Relaxed structures: Y2ScAlS6

In Y2ScAlS6, every Sc atom was replaced by In or Lu. Each began in the structure of Y2ScAlS6, and the atoms and the lattice relaxed within its symmetry.

Y2ScAlS6 (R3), relaxed in PBEsol (our DFT code):
{"group": "R3", "cell": {"a": 6.56, "c": 17.081}, "sites": [["Al", "3a", 0, 0, 0.2955], ["S", "9b", 0.0035, 0.3849, 0.5569], ["S", "9b", 0.0217, 0.6264, 0.052], ["Sc", "3a", 0, 0, 0.7951], ["Y", "3a", 0, 0, 0.001], ["Y", "3a", 0, 0, 0.5]]}

Y2ScAlS6 (R3), relaxed in LDA (VASP):
{"group": "R3", "cell": {"a": 6.514, "c": 16.941}, "sites": [["Al", "3a", 0, 0, 0.2953], ["S", "9b", 0.0034, 0.3846, 0.5569], ["S", "9b", 0.0207, 0.6255, 0.0519], ["Sc", "3a", 0, 0, 0.7954], ["Y", "3a", 0, 0, 0.0014], ["Y", "3a", 0, 0, 0.5]]}

Y2ScAlS6 (R3), relaxed in r2SCAN+D3(BJ) (our DFT code):
{"group": "R3", "cell": {"a": 6.581, "c": 17.206}, "sites": [["Al", "3a", 0, 0, 0.7047], ["S", "9b", 0.0503, 0.3351, 0.7762], ["S", "9b", 0.0611, 0.7059, 0.2811], ["Sc", "3a", 0, 0, 0.2053], ["Y", "3a", 0, 0, 0.4999], ["Y", "3a", 0, 0, 0.9997]]}

Y2ScAlS6 (R3), relaxed in TM (VASP):
{"group": "R3", "cell": {"a": 6.588, "c": 17.167}, "sites": [["Al", "3a", 0, 0, 0.7039], ["S", "9b", 0.0508, 0.334, 0.7764], ["S", "9b", 0.0624, 0.7067, 0.2816], ["Sc", "3a", 0, 0, 0.2048], ["Y", "3a", 0, 0, 0.4995], ["Y", "3a", 0, 0, 0.9992]]}

Y2ScAlS6 (R3), relaxed in HSE06 (VASP):
{"group": "R3", "cell": {"a": 6.594, "c": 17.282}, "sites": [["Al", "3a", 0, 0, 0.2953], ["S", "9b", 0.0027, 0.3837, 0.5575], ["S", "9b", 0.0235, 0.6291, 0.0525], ["Sc", "3a", 0, 0, 0.7945], ["Y", "3a", 0, 0, 0.4994], ["Y", "3a", 0, 0, 0.9995]]}

Y2ScAlS6 (R3), relaxed in optB88-vdW (CP2K):
{"group": "R3", "cell": {"a": 6.613, "c": 17.177}, "sites": [["Al", "3a", 0, 0, 0.2938], ["S", "9b", 0.0043, 0.3846, 0.5569], ["S", "9b", 0.022, 0.6278, 0.0525], ["Sc", "3a", 0, 0, 0.7941], ["Y", "3a", 0, 0, 0.0017], ["Y", "3a", 0, 0, 0.501]]}

Y2InAlS6 (R3), relaxed in PBEsol (our DFT code):
{"group": "R3", "cell": {"a": 6.624, "c": 17.249}, "sites": [["Al", "3a", 0, 0, 0.706], ["In", "3a", 0, 0, 0.2132], ["S", "9b", 0.0469, 0.3353, 0.7747], ["S", "9b", 0.0584, 0.6887, 0.2789], ["Y", "3a", 0, 0, 0.0042], ["Y", "3a", 0, 0, 0.497]]}

Y2InAlS6 (R3), relaxed in LDA (VASP):
{"group": "R3", "cell": {"a": 6.58, "c": 17.1}, "sites": [["Al", "3a", 0, 0, 0.2939], ["In", "3a", 0, 0, 0.7867], ["S", "9b", 0.0019, 0.3803, 0.5584], ["S", "9b", 0.0219, 0.7249, 0.3878], ["Y", "3a", 0, 0, 0.5034], ["Y", "3a", 0, 0, 0.9959]]}

Y2InAlS6 (R3), relaxed in TM (VASP):
{"group": "R3", "cell": {"a": 6.642, "c": 17.283}, "sites": [["Al", "3a", 0, 0, 0.2949], ["In", "3a", 0, 0, 0.7879], ["S", "9b", 0.0245, 0.7255, 0.3873], ["S", "9b", 0.0477, 0.334, 0.8917], ["Y", "3a", 0, 0, 0.5031], ["Y", "3a", 0, 0, 0.9959]]}

Y2InAlS6 (R3), relaxed in HSE06 (VASP):
{"group": "R3", "cell": {"a": 6.643, "c": 17.414}, "sites": [["Al", "3a", 0, 0, 0.2936], ["In", "3a", 0, 0, 0.7867], ["S", "9b", 0.0011, 0.3794, 0.5592], ["S", "9b", 0.0233, 0.7245, 0.3879], ["Y", "3a", 0, 0, 0.5017], ["Y", "3a", 0, 0, 0.9952]]}

Y2InAlS6 (R3), relaxed in optB88-vdW (CP2K):
{"group": "R3", "cell": {"a": 6.69, "c": 17.459}, "sites": [["Al", "3a", 0, 0, 0.2919], ["In", "3a", 0, 0, 0.7836], ["S", "9b", 0.0013, 0.3771, 0.5596], ["S", "9b", 0.0162, 0.7227, 0.3886], ["Y", "3a", 0, 0, 0.5035], ["Y", "3a", 0, 0, 0.995]]}

Y2LuAlS6 (R3), relaxed in PBEsol (our DFT code):
{"group": "R3", "cell": {"a": 6.617, "c": 17.391}, "sites": [["Al", "3a", 0, 0, 0.2959], ["Lu", "3a", 0, 0, 0.7936], ["S", "9b", 0.0006, 0.3778, 0.5586], ["S", "9b", 0.0269, 0.7254, 0.3854], ["Y", "3a", 0, 0, 0.4991], ["Y", "3a", 0, 0, 0.9982]]}

Y2LuAlS6 (R3), relaxed in LDA (VASP):
{"group": "R3", "cell": {"a": 6.571, "c": 17.256}, "sites": [["Al", "3a", 0, 0, 0.2957], ["Lu", "3a", 0, 0, 0.7939], ["S", "9b", 0.0004, 0.3775, 0.5586], ["S", "9b", 0.0278, 0.7254, 0.3852], ["Y", "3a", 0, 0, 0.499], ["Y", "3a", 0, 0, 0.9985]]}

Y2LuAlS6 (R3), relaxed in r2SCAN+D3(BJ) (our DFT code):
{"group": "R3", "cell": {"a": 6.638, "c": 17.509}, "sites": [["Al", "3a", 0, 0, 0.7041], ["Lu", "3a", 0, 0, 0.2065], ["S", "9b", 0.0012, 0.3779, 0.4413], ["S", "9b", 0.058, 0.6933, 0.2812], ["Y", "3a", 0, 0, 0.0023], ["Y", "3a", 0, 0, 0.5009]]}

Y2LuAlS6 (R3), relaxed in HSE06 (VASP):
{"group": "R3", "cell": {"a": 6.661, "c": 17.61}, "sites": [["Al", "3a", 0, 0, 0.296], ["Lu", "3a", 0, 0, 0.7928], ["S", "9b", 0.0231, 0.7246, 0.3856], ["S", "9b", 0.0432, 0.334, 0.8926], ["Y", "3a", 0, 0, 0.4986], ["Y", "3a", 0, 0, 0.9966]]}

Y2LuAlS6 (R3), relaxed in optB88-vdW (CP2K):
{"group": "R3", "cell": {"a": 6.672, "c": 17.497}, "sites": [["Al", "3a", 0, 0, 0.7055], ["Lu", "3a", 0, 0, 0.2069], ["S", "9b", 0.0433, 0.3345, 0.7747], ["S", "9b", 0.0573, 0.692, 0.281], ["Y", "3a", 0, 0, 0.0013], ["Y", "3a", 0, 0, 0.5006]]}

Y2LuAlS6 (R3), held on the lattice of Y2ScAlS6, relaxed in r2SCAN (our DFT code):
{"group": "R3", "cell": {"a": 6.607, "c": 17.339}, "sites": [["Al", "3a", 0, 0, 0.2958], ["Lu", "3a", 0, 0, 0.7934], ["S", "9b", 0.0278, 0.7256, 0.3852], ["S", "9b", 0.0458, 0.3351, 0.8918], ["Y", "3a", 0, 0, 0.4999], ["Y", "3a", 0, 0, 0.9986]]}

Y2LuAlS6 (R3), held on the lattice of Y2ScAlS6, relaxed in PBEsol (our DFT code):
{"group": "R3", "cell": {"a": 6.56, "c": 17.081}, "sites": [["Al", "3a", 0, 0, 0.2956], ["Lu", "3a", 0, 0, 0.7935], ["S", "9b", 0.0291, 0.727, 0.3848], ["S", "9b", 0.0462, 0.3339, 0.8914], ["Y", "3a", 0, 0, 0], ["Y", "3a", 0, 0, 0.5008]]}

Y2LuAlS6 (R3), held on the lattice of Y2ScAlS6, relaxed in LDA (VASP):
{"group": "R3", "cell": {"a": 6.514, "c": 16.939}, "sites": [["Al", "3a", 0, 0, 0.2955], ["Lu", "3a", 0, 0, 0.7938], ["S", "9b", 0.03, 0.727, 0.3847], ["S", "9b", 0.0461, 0.3341, 0.8914], ["Y", "3a", 0, 0, 0.0004], ["Y", "3a", 0, 0, 0.5007]]}

Y2LuAlS6 (R3), held on the lattice of Y2ScAlS6, relaxed in HSE06 (VASP):
{"group": "R3", "cell": {"a": 6.594, "c": 17.282}, "sites": [["Al", "3a", 0, 0, 0.7042], ["Lu", "3a", 0, 0, 0.2072], ["S", "9b", 0.0019, 0.3789, 0.4413], ["S", "9b", 0.0592, 0.6918, 0.2815], ["Y", "3a", 0, 0, 0.0017], ["Y", "3a", 0, 0, 0.4998]]}

Y2LuAlS6 (R3), held on the lattice of Y2ScAlS6, relaxed in optB88-vdW (CP2K):
{"group": "R3", "cell": {"a": 6.613, "c": 17.178}, "sites": [["Al", "3a", 0, 0, 0.2945], ["Lu", "3a", 0, 0, 0.7902], ["S", "9b", 0.0004, 0.3794, 0.558], ["S", "9b", 0.0246, 0.7256, 0.3858], ["Y", "3a", 0, 0, 0.503], ["Y", "3a", 0, 0, 0.9997]]}
